Relaxed structures: Ni3Sn4

Films of Ni3Sn4 with (110) faces were cut to different thicknesses. Each has the bulk's composition, and bare surfaces. The in-plane lattice was held at the bulk's, and all atoms relaxed.

Ni3Sn4 (C2/m), relaxed in optB88-vdW (SIESTA):
{"group": "C2/m", "cell": {"a": 12.362, "b": 4.117, "c": 5.307, "beta": 105.01}, "sites": [["Ni", "2a", 0, 0, 0], ["Ni", "4i", 0.2161, 0, 0.338], ["Sn", "4i", 0.0718, 0.5, 0.3129], ["Sn", "4i", 0.1716, 0, 0.8133]]}

The (110) surface of Ni3Sn4 (C2/m), 3.8 Å film, relaxed in r2SCAN (VASP):
7
Lattice="5.2034 0.0071 0 -1.5914 6.2223 0 0 0 16.2627" pbc="T T F"
Sn 3.459 0.038 6.749
Sn 3.722 3.26 7.266
Ni 0.989 3.813 7.424
Ni 0.002 1.327 8.131
Ni 2.627 5.071 8.838
Sn -0.106 5.624 8.996
Sn 1.748 2.624 9.513

The (110) surface of Ni3Sn4 (C2/m), 3.8 Å film, relaxed in PBEsol (Quantum ESPRESSO):
7
Lattice="5.1845 -0.001 0 -1.5953 6.1756 0 0 0 16.2627" pbc="T T F"
Sn 3.364 0.098 6.777
Sn 3.713 3.244 7.235
Ni 0.985 3.769 7.454
Ni 0 1.317 8.131
Ni 2.603 5.039 8.808
Sn -0.124 5.564 9.028
Sn 1.82 2.535 9.486

The (110) surface of Ni3Sn4 (C2/m), 7.6 Å film, relaxed in r2SCAN (VASP):
14
Lattice="5.2034 0.0071 0 -1.5914 6.2223 0 0 0 20.0784" pbc="T T F"
Sn 2.276 5.895 6.565
Sn 3.66 3.177 7.315
Ni 1.056 3.704 7.454
Ni -0.044 1.341 8.111
Sn -0.081 5.657 8.659
Ni 2.603 5.124 9.067
Sn 1.398 2.798 9.788
Sn 3.811 1.192 10.291
Ni 1.014 5.088 11.012
Sn 3.698 4.554 11.419
Ni 0.049 2.641 11.967
Ni 4.153 0.285 12.625
Sn 1.549 0.812 12.763
Sn 1.341 4.316 13.513

The (110) surface of Ni3Sn4 (C2/m), 7.6 Å film, relaxed in PBEsol (Quantum ESPRESSO):
14
Lattice="5.1845 -0.001 0 -1.5953 6.1756 0 0 0 20.0784" pbc="T T F"
Sn 2.225 5.874 6.591
Sn 3.614 3.137 7.357
Ni 1.036 3.661 7.471
Ni -0.026 1.34 8.1
Sn -0.087 5.622 8.677
Ni 2.585 5.068 9.066
Sn 1.378 2.768 9.81
Sn 3.806 1.182 10.268
Ni 1.003 5.057 11.013
Sn 3.676 4.503 11.402
Ni 0.025 2.61 11.979
Ni 4.148 0.288 12.607
Sn 1.569 0.812 12.722
Sn 1.363 4.251 13.488

The (110) surface of Ni3Sn4 (C2/m), 7.6 Å film, relaxed in optB88-vdW (SIESTA):
14
Lattice="5.3071 0.0129 0 -1.6163 6.3122 0 0 0 20.0784" pbc="T T F"
Sn 2.264 6.044 6.511
Sn 3.713 3.222 7.241
Ni 1.065 3.747 7.455
Ni -0.032 1.382 8.07
Sn -0.104 5.743 8.653
Ni 2.644 5.191 9.043
Sn 1.431 2.827 9.817
Sn 3.886 1.227 10.262
Ni 1.057 5.175 11.036
Sn 3.804 4.623 11.425
Ni 0.042 2.658 12.008
Ni 4.252 0.307 12.624
Sn 1.604 0.832 12.837
Sn 1.437 4.322 13.567

The (110) surface of Ni3Sn4 (C2/m), 11.4 Å film, relaxed in r2SCAN (VASP):
21
Lattice="5.2034 0.0071 0 -1.5914 6.2223 0 0 0 23.8941" pbc="T T F"
Sn 2.118 6 6.564
Sn 3.607 3.226 7.322
Ni 1.002 3.727 7.417
Ni -0.109 1.351 8.117
Sn -0.132 5.675 8.655
Ni 2.523 5.159 9.028
Sn 1.367 2.805 9.739
Sn 3.775 1.202 10.31
Ni 1.044 5.071 11.13
Sn 3.7 4.573 11.262
Ni 0.004 2.655 11.947
Sn 1.511 0.743 12.632
Ni 4.166 0.246 12.764
Sn 1.435 4.115 13.584
Sn 3.843 2.512 14.155
Ni 2.688 0.157 14.867
Sn -1.452 5.856 15.239
Ni 0.116 3.959 15.777
Ni 4.209 1.59 16.477
Sn 1.603 2.091 16.572
Sn 1.501 5.539 17.33

The (110) surface of Ni3Sn4 (C2/m), 11.4 Å film, relaxed in PBEsol (Quantum ESPRESSO):
21
Lattice="5.1845 -0.001 0 -1.5953 6.1756 0 0 0 23.8941" pbc="T T F"
Sn 2.086 5.962 6.598
Sn 3.572 3.184 7.37
Ni 0.984 3.688 7.444
Ni -0.091 1.34 8.12
Sn -0.132 5.635 8.698
Ni 2.512 5.103 9.044
Sn 1.356 2.771 9.761
Sn 3.773 1.188 10.306
Ni 1.03 5.031 11.138
Sn 3.669 4.517 11.278
Ni -0.001 2.634 11.947
Sn 1.514 0.749 12.616
Ni 4.153 0.235 12.756
Sn 1.41 4.079 13.588
Sn 3.827 2.496 14.133
Ni 2.672 0.164 14.85
Sn -1.464 5.808 15.196
Ni 0.09 3.927 15.774
Ni 4.2 1.579 16.45
Sn 1.611 2.082 16.524
Sn 1.502 5.48 17.296

The (110) surface of Ni3Sn4 (C2/m), 11.4 Å film, relaxed in optB88-vdW (SIESTA):
21
Lattice="5.3071 0.0129 0 -1.6163 6.3122 0 0 0 23.8941" pbc="T T F"
Sn 2.161 6.118 6.466
Sn 3.682 3.275 7.2
Ni 1.023 3.775 7.389
Ni -0.109 1.381 8.066
Sn -0.136 5.77 8.606
Ni 2.574 5.243 8.984
Sn 1.405 2.836 9.727
Sn 3.853 1.239 10.282
Ni 1.085 5.156 11.121
Sn 3.795 4.643 11.244
Ni 0.007 2.694 11.947
Sn 1.526 0.758 12.65
Ni 4.236 0.245 12.773
Sn 1.467 4.162 13.612
Sn 3.916 2.565 14.167
Ni 2.746 0.158 14.91
Sn -1.467 5.93 15.288
Ni 0.122 4.006 15.828
Ni 4.298 1.626 16.505
Sn 1.638 2.126 16.694
Sn 1.543 5.595 17.428
